Crystal record: Rb2CuAuCl2Br4 (I4/mmm)

The starting structure is a calculated one from the Open Quantum Materials Database.

r2SCAN: meta-GGA DFT (our DFT code), gave the structure
HSE06: hybrid DFT (our DFT code), at the r2SCAN geometry
PBEsol: plane-wave DFT (our DFT code), relaxed for itself
PET-MAD-S 1.6: machine-learned potential, relaxed for itself

Computing times, on virtual CPUs of a shared Intel Xeon server
Method | k-points | One run
r2SCAN (our DFT code) | 5×5×5 | 1.7 min on 1 CPU
r2SCAN (VASP) | 5×5×5 | not given
PBEsol (our DFT code) | 5×5×5 | 64 s on 1 CPU
r2SCAN+SOC (our DFT code) | 5×5×5 | 76 s on 2 CPUs
HISS (our DFT code) | 2×2×2 | 54 s on 1 CPU
HSE06 (our DFT code) | 2×2×2 | 59 s on 1 CPU
PET-MAD-S 1.6 | n/a | under 1 s on 1 CPU
One run is the wall time to compute the 10-atom cell from scratch, at fixed geometry with those k-points, plus any analysis of its bands, orbitals and charges, which differs between methods. Semilocal runs correct the energies, forces and stresses of HISS (our DFT code) and HSE06 (our DFT code) for a coarse k-mesh, and a single run's time leaves them out.

The formation energy's elemental references include the Br2 molecule. The HSE06 k-mesh is coarse, which can put its gap about 0.1 eV off.

Tetragonal, I4/mmm (No. 139), with a = 7.498 Å, c = 10.701 Å
Cl 4e (0, 0, 0.2019)
Cu 2a (0, 0, 0)
Br 8h (0.265, 0.265, 0)
Rb 4d (0, 1/2, 1/4)
Au 2b (0, 0, 1/2)

Cu has 4 Br at 2.81 and 2 Cl at 2.16 Å; Au has 4 Br at 2.50 Å.

At 0 K, PBEsol finds a vibration that is very soft or unstable.

Property | Method and value
Band gap (eV) | r2SCAN gives 0.45, HSE06 gives 0.83, PBEsol gives 0.44
Formation energy (eV/atom) | r2SCAN gives −1.212, PBEsol gives −1.066, PET-MAD-S 1.6 gives −1.218
Volume per atom (Å³) | r2SCAN gives 30.08, PBEsol gives 28.97, PET-MAD-S 1.6 gives 29.99
Harmonic-mean electron mass (m_e) | r2SCAN gives 0.247, HSE06 gives 0.306, PBEsol gives 0.230
Harmonic-mean hole mass (m_e) | r2SCAN gives 0.26, HSE06 gives 0.28, PBEsol gives 0.24
Highest TO phonon at Γ (cm⁻¹) | PBEsol gives 378, PET-MAD-S 1.6 gives 385

In r2SCAN the gap is nearly direct; the conduction edge is mainly Br p and Au d. The hybrid HISS in our DFT code disagrees on the band gap, giving 1.15 eV.